Relaxed structures: ZnO

Films of ZnO with (10-10) faces were cut to different thicknesses. Each has the bulk's composition, and bare surfaces. The in-plane lattice was held at the bulk's, and all atoms relaxed.

The (10-10) surface of ZnO (P63mc), 14.2 Å film, relaxed in PBE:
20
Lattice="3.2795 0 0 0 5.2937 0 0 0 25.3348" pbc="T T F"
O 1.64 3.278 6.527
Zn 1.64 5.109 6.867
Zn 0 2.656 7.34
O 0 0.658 7.474
O 0 3.306 9.334
Zn 0 0 9.427
O 1.64 0.67 10.318
Zn 1.64 2.683 10.265
Zn 1.64 0.023 12.222
O 1.64 3.313 12.179
Zn 0 2.67 13.113
O 0 0.666 13.155
O 0 3.316 15.016
Zn 0 0.036 15.069
Zn 1.64 2.647 15.907
O 1.64 0.659 16.001
O 1.64 3.305 17.861
Zn 1.64 0.009 17.995
Zn 0 2.462 18.467
O 0 0.631 18.808
